Relaxed structures: FeNiB2

Shear strain was applied to FeNiB2 between [001] and [010]. The strain is the decrease of the right angle between them, in hundredths of a radian. Indices refer to the conventional cell of the ordered crystal (Pmn21). Only the atoms relaxed in the strained cells.

FeNiB2 (Pmn21), +2.25% shear strain between [001] and [010], relaxed in PBE (VASP):
{"group": "Pm", "cell": {"a": 3.964, "b": 3.073, "c": 5.2, "beta": 91.29}, "sites": [["B", "1a", 0.6176, 0, 0.7964], ["B", "1a", 0.8775, 0, 0.2714], ["B", "1b", 0.1201, 0.5, 0.2046], ["B", "1b", 0.3764, 0.5, 0.7271], ["Fe", "1a", 0.1267, 0, 0.9304], ["Fe", "1b", 0.6276, 0.5, 0.0719], ["Ni", "1a", 0.3777, 0, 0.4253], ["Ni", "1b", 0.8764, 0.5, 0.5728]]}

FeNiB2 (Pmn21), +4.5% shear strain between [001] and [010], relaxed in PBE (VASP):
{"group": "Pm", "cell": {"a": 3.965, "b": 3.073, "c": 5.201, "beta": 92.58}, "sites": [["B", "1a", 0.6164, 0, 0.7971], ["B", "1a", 0.878, 0, 0.2709], ["B", "1b", 0.1213, 0.5, 0.205], ["B", "1b", 0.3759, 0.5, 0.7261], ["Fe", "1a", 0.1259, 0, 0.9317], ["Fe", "1b", 0.6276, 0.5, 0.073], ["Ni", "1a", 0.3787, 0, 0.4247], ["Ni", "1b", 0.8762, 0.5, 0.5714]]}

FeNiB2 (Pmn21), +6.75% shear strain between [001] and [010], relaxed in PBE (VASP):
{"group": "Pm", "cell": {"a": 3.966, "b": 3.073, "c": 5.203, "beta": 93.87}, "sites": [["B", "1a", 0.6153, 0, 0.798], ["B", "1a", 0.8786, 0, 0.2706], ["B", "1b", 0.1225, 0.5, 0.2053], ["B", "1b", 0.3755, 0.5, 0.725], ["Fe", "1a", 0.1248, 0, 0.9331], ["Fe", "1b", 0.6272, 0.5, 0.074], ["Ni", "1a", 0.3799, 0, 0.4242], ["Ni", "1b", 0.8762, 0.5, 0.5698]]}
